Relaxed structures: HfIrAl2

In HfIrAl2, one Ir atom in 8 was replaced by Ni, Ru or Au. All runs used one cell of 32 atoms, in which the atoms and the lattice relaxed.

HfIrAl2 (Cmcm), relaxed in HSE06:
{"group": "Cmcm", "cell": {"a": 4.146, "b": 9.581, "c": 6.763}, "sites": [["Al", "8f", 0, 0.3593, 0.0514], ["Hf", "4c", 0, 0.0747, 0.25], ["Ir", "4c", 0, 0.2091, 0.75]]}

Ni substituting for Ir in HfIrAl2 (Cmcm), 1 in 8, relaxed in r2SCAN:
{"group": "Fmm2", "cell": {"a": 8.25, "b": 13.433, "c": 19.156}, "sites": [["Al", "8c", 0, 0.0977, 0.0572], ["Al", "8c", 0, 0.0992, 0.555], ["Al", "8c", 0, 0.1479, 0.1973], ["Al", "8c", 0, 0.1504, 0.6941], ["Al", "16e", 0.2444, 0.098, 0.305], ["Al", "16e", 0.2474, 0.1506, 0.4435], ["Hf", "4a", 0, 0, 0.41], ["Hf", "4a", 0, 0, 0.9129], ["Hf", "8b", 0.25, 0.25, 0.087], ["Hf", "8c", 0, 0.247, 0.8382], ["Hf", "8d", 0.2476, 0, 0.1622], ["Ir", "4a", 0, 0, 0.7707], ["Ir", "8b", 0.25, 0.25, 0.2292], ["Ir", "8c", 0, 0.2478, 0.9811], ["Ir", "8d", 0.2488, 0, 0.5195], ["Ni", "4a", 0, 0, 0.2708]]}

Ni substituting for Ir in HfIrAl2 (Cmcm), 1 in 8, relaxed in PBEsol:
{"group": "Fmm2", "cell": {"a": 8.207, "b": 13.41, "c": 19.089}, "sites": [["Al", "8c", 0, 0.0981, 0.0578], ["Al", "8c", 0, 0.0994, 0.5556], ["Al", "8c", 0, 0.1475, 0.1967], ["Al", "8c", 0, 0.1503, 0.6934], ["Al", "16e", 0.2439, 0.0981, 0.3056], ["Al", "16e", 0.2474, 0.1504, 0.4429], ["Hf", "4a", 0, 0, 0.4104], ["Hf", "4a", 0, 0, 0.9131], ["Hf", "8b", 0.25, 0.25, 0.0869], ["Hf", "8c", 0, 0.2464, 0.8378], ["Hf", "8d", 0.2482, 0, 0.1624], ["Ir", "4a", 0, 0, 0.7705], ["Ir", "8b", 0.25, 0.25, 0.2296], ["Ir", "8c", 0, 0.2478, 0.9811], ["Ir", "8d", 0.2489, 0, 0.5193], ["Ni", "4a", 0, 0, 0.2706]]}

Ni substituting for Ir in HfIrAl2 (Cmcm), 1 in 8, relaxed in HSE06:
{"group": "Fmm2", "cell": {"a": 8.263, "b": 13.406, "c": 19.174}, "sites": [["Al", "8c", 0, 0.0978, 0.0566], ["Al", "8c", 0, 0.0992, 0.5544], ["Al", "8c", 0, 0.1475, 0.1976], ["Al", "8c", 0, 0.1505, 0.6947], ["Al", "16e", 0.2452, 0.0983, 0.3048], ["Al", "16e", 0.2473, 0.1505, 0.444], ["Hf", "4a", 0, 0, 0.4104], ["Hf", "4a", 0, 0, 0.9132], ["Hf", "8b", 0.25, 0.25, 0.0868], ["Hf", "8c", 0, 0.2477, 0.8381], ["Hf", "8d", 0.249, 0, 0.1619], ["Ir", "4a", 0, 0, 0.7712], ["Ir", "8b", 0.25, 0.25, 0.2288], ["Ir", "8c", 0, 0.2478, 0.9806], ["Ir", "8d", 0.2488, 0, 0.5199], ["Ni", "4a", 0, 0, 0.2712]]}

Ru substituting for Ir in HfIrAl2 (Cmcm), 1 in 8, relaxed in r2SCAN:
{"group": "Fmm2", "cell": {"a": 8.273, "b": 13.555, "c": 19.151}, "sites": [["Al", "8c", 0, 0.0992, 0.5545], ["Al", "8c", 0, 0.0997, 0.0552], ["Al", "8c", 0, 0.1507, 0.1952], ["Al", "8c", 0, 0.1508, 0.6943], ["Al", "16e", 0.2492, 0.0991, 0.3053], ["Al", "16e", 0.2497, 0.1506, 0.9452], ["Hf", "4a", 0, 0, 0.4103], ["Hf", "4a", 0, 0, 0.9117], ["Hf", "8b", 0.25, 0.25, 0.0881], ["Hf", "8c", 0, 0.2499, 0.8377], ["Hf", "8d", 0.2476, 0, 0.1628], ["Ir", "4a", 0, 0, 0.7695], ["Ir", "8b", 0.25, 0.25, 0.2301], ["Ir", "8c", 0, 0.2498, 0.4792], ["Ir", "8d", 0.2492, 0, 0.0207], ["Ru", "4a", 0, 0, 0.2709]]}

Ru substituting for Ir in HfIrAl2 (Cmcm), 1 in 8, relaxed in PBEsol:
{"group": "Fmm2", "cell": {"a": 8.228, "b": 13.545, "c": 19.069}, "sites": [["Al", "8c", 0, 0.0993, 0.5552], ["Al", "8c", 0, 0.0998, 0.0559], ["Al", "8c", 0, 0.1505, 0.1946], ["Al", "8c", 0, 0.1506, 0.6937], ["Al", "16e", 0.2491, 0.0994, 0.3058], ["Al", "16e", 0.2498, 0.1503, 0.9445], ["Hf", "4a", 0, 0, 0.4105], ["Hf", "4a", 0, 0, 0.912], ["Hf", "8b", 0.25, 0.25, 0.0878], ["Hf", "8c", 0, 0.2498, 0.8376], ["Hf", "8d", 0.2477, 0, 0.163], ["Ir", "4a", 0, 0, 0.7693], ["Ir", "8b", 0.25, 0.25, 0.2303], ["Ir", "8c", 0, 0.2499, 0.4796], ["Ir", "8d", 0.2493, 0, 0.0205], ["Ru", "4a", 0, 0, 0.2706]]}

Ru substituting for Ir in HfIrAl2 (Cmcm), 1 in 8, relaxed in HSE06:
{"group": "Fmm2", "cell": {"a": 8.277, "b": 13.549, "c": 19.16}, "sites": [["Al", "8c", 0, 0.0992, 0.554], ["Al", "8c", 0, 0.0998, 0.0545], ["Al", "8c", 0, 0.1504, 0.1959], ["Al", "8c", 0, 0.1507, 0.6948], ["Al", "16e", 0.2485, 0.0991, 0.3046], ["Al", "16e", 0.2495, 0.1505, 0.9458], ["Hf", "4a", 0, 0, 0.4102], ["Hf", "4a", 0, 0, 0.9117], ["Hf", "8b", 0.25, 0.25, 0.0882], ["Hf", "8c", 0, 0.2493, 0.8376], ["Hf", "8d", 0.2477, 0, 0.1628], ["Ir", "4a", 0, 0, 0.7698], ["Ir", "8b", 0.25, 0.25, 0.2299], ["Ir", "8c", 0, 0.2497, 0.4789], ["Ir", "8d", 0.2491, 0, 0.021], ["Ru", "4a", 0, 0, 0.2712]]}

Au substituting for Ir in HfIrAl2 (Cmcm), 1 in 8, relaxed in r2SCAN:
{"group": "Fmm2", "cell": {"a": 8.325, "b": 13.407, "c": 19.295}, "sites": [["Al", "8c", 0, 0.098, 0.056], ["Al", "8c", 0, 0.0989, 0.5576], ["Al", "8c", 0, 0.1488, 0.6957], ["Al", "8c", 0, 0.1532, 0.1919], ["Al", "16e", 0.2427, 0.1017, 0.8059], ["Al", "16e", 0.2499, 0.1514, 0.4433], ["Au", "4a", 0, 0, 0.272], ["Hf", "4a", 0, 0, 0.4177], ["Hf", "4a", 0, 0, 0.9144], ["Hf", "8b", 0.25, 0.25, 0.086], ["Hf", "8c", 0, 0.247, 0.3391], ["Hf", "8d", 0.247, 0, 0.6594], ["Ir", "4a", 0, 0, 0.7735], ["Ir", "8b", 0.25, 0.25, 0.2271], ["Ir", "8c", 0, 0.25, 0.9816], ["Ir", "8d", 0.2487, 0, 0.5184]]}

Au substituting for Ir in HfIrAl2 (Cmcm), 1 in 8, relaxed in PBEsol:
{"group": "Fmm2", "cell": {"a": 8.284, "b": 13.384, "c": 19.219}, "sites": [["Al", "8c", 0, 0.0983, 0.0563], ["Al", "8c", 0, 0.0993, 0.5579], ["Al", "8c", 0, 0.149, 0.6948], ["Al", "8c", 0, 0.1528, 0.1912], ["Al", "16e", 0.2427, 0.1016, 0.8067], ["Al", "16e", 0.25, 0.1511, 0.443], ["Au", "4a", 0, 0, 0.2718], ["Hf", "4a", 0, 0, 0.4177], ["Hf", "4a", 0, 0, 0.9142], ["Hf", "8b", 0.25, 0.25, 0.0861], ["Hf", "8c", 0, 0.2468, 0.3386], ["Hf", "8d", 0.2468, 0, 0.6598], ["Ir", "4a", 0, 0, 0.7725], ["Ir", "8b", 0.25, 0.25, 0.2278], ["Ir", "8c", 0, 0.25, 0.9813], ["Ir", "8d", 0.2486, 0, 0.5187]]}

Au substituting for Ir in HfIrAl2 (Cmcm), 1 in 8, relaxed in HSE06:
{"group": "Fmm2", "cell": {"a": 8.345, "b": 13.368, "c": 19.313}, "sites": [["Al", "8c", 0, 0.0979, 0.0559], ["Al", "8c", 0, 0.0988, 0.5575], ["Al", "8c", 0, 0.1481, 0.6964], ["Al", "8c", 0, 0.1534, 0.1923], ["Al", "16e", 0.242, 0.1022, 0.8052], ["Al", "16e", 0.2497, 0.1514, 0.4434], ["Au", "4a", 0, 0, 0.2732], ["Hf", "4a", 0, 0, 0.4187], ["Hf", "4a", 0, 0, 0.9153], ["Hf", "8b", 0.25, 0.25, 0.0852], ["Hf", "8c", 0, 0.2465, 0.339], ["Hf", "8d", 0.2476, 0, 0.6594], ["Ir", "4a", 0, 0, 0.7749], ["Ir", "8b", 0.25, 0.25, 0.2259], ["Ir", "8c", 0, 0.2499, 0.9815], ["Ir", "8d", 0.2487, 0, 0.5187]]}
